Relaxed structures: AgCu7

Films of AgCu7 with (110) faces were cut to different thicknesses. Each has the bulk's composition, and bare surfaces. Indices refer to the conventional cell of the ordered crystal (P4/mmm). On the cubic axes of the simpler crystal in which Cu and Ag aren't told apart, (110) is of the type {100}. The in-plane lattice was held at the bulk's, and all atoms relaxed.

AgCu7 (P4/mmm), relaxed in PBEsol:
{"group": "P4/mmm", "cell": {"a": 2.605, "c": 14.174}, "sites": [["Ag", "1b", 0, 0, 0.5], ["Cu", "1a", 0, 0, 0], ["Cu", "2g", 0, 0, 0.2391], ["Cu", "2h", 0.5, 0.5, 0.1195], ["Cu", "2h", 0.5, 0.5, 0.3585]]}

The (110) surface of AgCu7 (P4/mmm), 3.7 Å film, relaxed in r2SCAN:
16
Lattice="14.2478 0 0 0 3.7026 0 0 0 14.8422" pbc="T T F"
Ag 7.124 1.851 6.353
Cu 1.707 0 6.564
Cu 5.163 0 6.602
Cu 9.085 0 6.602
Cu 12.54 0 6.564
Cu 0 1.851 6.558
Cu 3.429 1.851 6.568
Cu 10.819 1.851 6.568
Cu 5.163 1.851 8.241
Cu 9.085 1.851 8.241
Cu 0 0 8.285
Cu 3.429 0 8.274
Cu 10.819 0 8.274
Cu 1.707 1.851 8.278
Cu 12.54 1.851 8.278
Ag 7.124 0 8.489

The (110) surface of AgCu7 (P4/mmm), 3.7 Å film, relaxed in PBEsol:
16
Lattice="14.1739 0 0 0 3.6847 0 0 0 14.8422" pbc="T T F"
Ag 7.087 1.842 6.366
Cu 1.706 0 6.565
Cu 5.15 0 6.598
Cu 9.024 0 6.598
Cu 12.467 0 6.565
Cu 0 1.842 6.56
Cu 3.423 1.842 6.568
Cu 10.751 1.842 6.568
Cu 5.15 1.842 8.244
Cu 9.024 1.842 8.244
Cu 0 0 8.282
Cu 3.423 0 8.275
Cu 10.751 0 8.275
Cu 1.706 1.842 8.277
Cu 12.467 1.842 8.277
Ag 7.087 0 8.477

The (110) surface of AgCu7 (P4/mmm), 5.5 Å film, relaxed in r2SCAN:
24
Lattice="14.2478 0 0 0 3.7026 0 0 0 16.6845" pbc="T T F"
Ag 7.124 1.851 6.274
Cu 1.719 0 6.592
Cu 5.121 0 6.575
Cu 9.127 0 6.575
Cu 12.528 0 6.592
Cu 0 1.851 6.591
Cu 3.435 1.851 6.603
Cu 10.813 1.851 6.603
Cu 0 0 8.342
Cu 3.443 0 8.342
Ag 7.124 0 8.342
Cu 10.805 0 8.342
Cu 1.712 1.851 8.342
Cu 5.194 1.851 8.342
Cu 9.053 1.851 8.342
Cu 12.536 1.851 8.342
Cu 1.719 0 10.093
Cu 5.121 0 10.109
Cu 9.127 0 10.109
Cu 12.528 0 10.093
Cu 0 1.851 10.093
Cu 3.435 1.851 10.082
Cu 10.813 1.851 10.082
Ag 7.124 1.851 10.41

The (110) surface of AgCu7 (P4/mmm), 5.5 Å film, relaxed in PBEsol:
24
Lattice="14.1739 0 0 0 3.6847 0 0 0 16.6845" pbc="T T F"
Ag 7.087 1.842 6.297
Cu 1.717 0 6.596
Cu 5.113 0 6.576
Cu 9.061 0 6.576
Cu 12.457 0 6.596
Cu 0 1.842 6.595
Cu 3.428 1.842 6.606
Cu 10.746 1.842 6.606
Cu 0 0 8.342
Cu 3.437 0 8.342
Ag 7.087 0 8.342
Cu 10.737 0 8.342
Cu 1.71 1.842 8.342
Cu 5.181 1.842 8.342
Cu 8.993 1.842 8.342
Cu 12.464 1.842 8.342
Cu 1.717 0 10.088
Cu 5.113 0 10.108
Cu 9.061 0 10.108
Cu 12.457 0 10.088
Cu 0 1.842 10.089
Cu 3.428 1.842 10.079
Cu 10.746 1.842 10.079
Ag 7.087 1.842 10.387

The (110) surface of AgCu7 (P4/mmm), 7.4 Å film, relaxed in r2SCAN:
32
Lattice="14.2478 0 0 0 3.7026 0 0 0 18.5267" pbc="T T F"
Ag 7.124 1.851 6.185
Cu 1.729 0 6.625
Cu 5.094 0 6.551
Cu 9.154 0 6.551
Cu 12.519 0 6.625
Cu 0 1.851 6.615
Cu 3.417 1.851 6.617
Cu 10.831 1.851 6.617
Ag 7.124 0 8.237
Cu 5.189 1.851 8.313
Cu 9.059 1.851 8.313
Cu 0 0 8.359
Cu 3.47 0 8.368
Cu 10.777 0 8.368
Cu 1.722 1.851 8.365
Cu 12.526 1.851 8.365
Cu 1.722 0 10.162
Cu 5.189 0 10.213
Cu 9.059 0 10.213
Cu 12.526 0 10.162
Cu 0 1.851 10.168
Cu 3.47 1.851 10.159
Cu 10.777 1.851 10.159
Ag 7.124 1.851 10.289
Cu 0 0 11.912
Cu 3.417 0 11.909
Cu 10.831 0 11.909
Cu 1.729 1.851 11.902
Cu 12.519 1.851 11.902
Cu 5.094 1.851 11.976
Cu 9.154 1.851 11.976
Ag 7.124 0 12.342

The (110) surface of AgCu7 (P4/mmm), 7.4 Å film, relaxed in PBEsol:
32
Lattice="14.1739 0 0 0 3.6847 0 0 0 18.5267" pbc="T T F"
Ag 7.087 1.842 6.221
Cu 1.724 0 6.632
Cu 5.086 0 6.556
Cu 9.088 0 6.556
Cu 12.45 0 6.632
Cu 0 1.842 6.624
Cu 3.41 1.842 6.624
Cu 10.764 1.842 6.624
Ag 7.087 0 8.25
Cu 5.177 1.842 8.317
Cu 8.997 1.842 8.317
Cu 0 0 8.364
Cu 3.463 0 8.371
Cu 10.711 0 8.371
Cu 1.72 1.842 8.369
Cu 12.454 1.842 8.369
Cu 1.72 0 10.158
Cu 5.177 0 10.21
Cu 8.997 0 10.21
Cu 12.454 0 10.158
Cu 0 1.842 10.163
Cu 3.463 1.842 10.156
Cu 10.711 1.842 10.156
Ag 7.087 1.842 10.277
Cu 0 0 11.903
Cu 3.41 0 11.903
Cu 10.764 0 11.903
Cu 1.724 1.842 11.894
Cu 12.45 1.842 11.894
Cu 5.086 1.842 11.971
Cu 9.088 1.842 11.971
Ag 7.087 0 12.306

The (110) surface of AgCu7 (P4/mmm), 9.2 Å film, relaxed in r2SCAN:
40
Lattice="14.2478 0 0 0 3.7026 0 0 0 20.369" pbc="T T F"
Ag 7.124 1.851 6.146
Cu 5.079 0 6.522
Cu 9.169 0 6.522
Cu 3.396 1.851 6.626
Cu 10.852 1.851 6.626
Cu 1.709 0 6.684
Cu 12.539 0 6.684
Cu 0 1.851 6.706
Ag 7.124 0 8.167
Cu 5.193 1.851 8.27
Cu 9.055 1.851 8.27
Cu 0 0 8.43
Cu 3.488 0 8.375
Cu 10.76 0 8.375
Cu 1.75 1.851 8.42
Cu 12.498 1.851 8.42
Cu 1.773 0 10.184
Cu 5.204 0 10.184
Cu 9.043 0 10.184
Cu 12.475 0 10.184
Cu 0 1.851 10.184
Cu 3.532 1.851 10.184
Ag 7.124 1.851 10.184
Cu 10.716 1.851 10.184
Cu 0 0 11.939
Cu 1.75 1.851 11.949
Cu 12.498 1.851 11.949
Cu 3.488 0 11.994
Cu 10.76 0 11.994
Cu 5.193 1.851 12.099
Cu 9.055 1.851 12.099
Ag 7.124 0 12.202
Cu 1.709 0 13.685
Cu 12.539 0 13.685
Cu 0 1.851 13.663
Cu 3.396 1.851 13.743
Cu 10.852 1.851 13.743
Cu 5.079 0 13.847
Cu 9.169 0 13.847
Ag 7.124 1.851 14.223

The (110) surface of AgCu7 (P4/mmm), 9.2 Å film, relaxed in PBEsol:
40
Lattice="14.1739 0 0 0 3.6847 0 0 0 20.369" pbc="T T F"
Ag 7.087 1.842 6.19
Cu 5.071 0 6.534
Cu 9.103 0 6.534
Cu 3.388 1.842 6.635
Cu 10.785 1.842 6.635
Cu 1.704 0 6.69
Cu 12.469 0 6.69
Cu 0 1.842 6.712
Ag 7.087 0 8.19
Cu 5.177 1.842 8.282
Cu 8.996 1.842 8.282
Cu 0 0 8.434
Cu 3.476 0 8.38
Cu 10.698 0 8.38
Cu 1.744 1.842 8.424
Cu 12.43 1.842 8.424
Cu 1.766 0 10.184
Cu 5.186 0 10.184
Cu 8.988 0 10.184
Cu 12.408 0 10.184
Cu 0 1.842 10.184
Cu 3.517 1.842 10.184
Ag 7.087 1.842 10.184
Cu 10.656 1.842 10.184
Cu 0 0 11.935
Cu 1.744 1.842 11.945
Cu 12.43 1.842 11.945
Cu 3.476 0 11.989
Cu 10.698 0 11.989
Cu 5.177 1.842 12.087
Cu 8.996 1.842 12.087
Ag 7.087 0 12.179
Cu 1.704 0 13.679
Cu 12.469 0 13.679
Cu 0 1.842 13.657
Cu 3.388 1.842 13.734
Cu 10.785 1.842 13.734
Cu 5.071 0 13.835
Cu 9.103 0 13.835
Ag 7.087 1.842 14.179
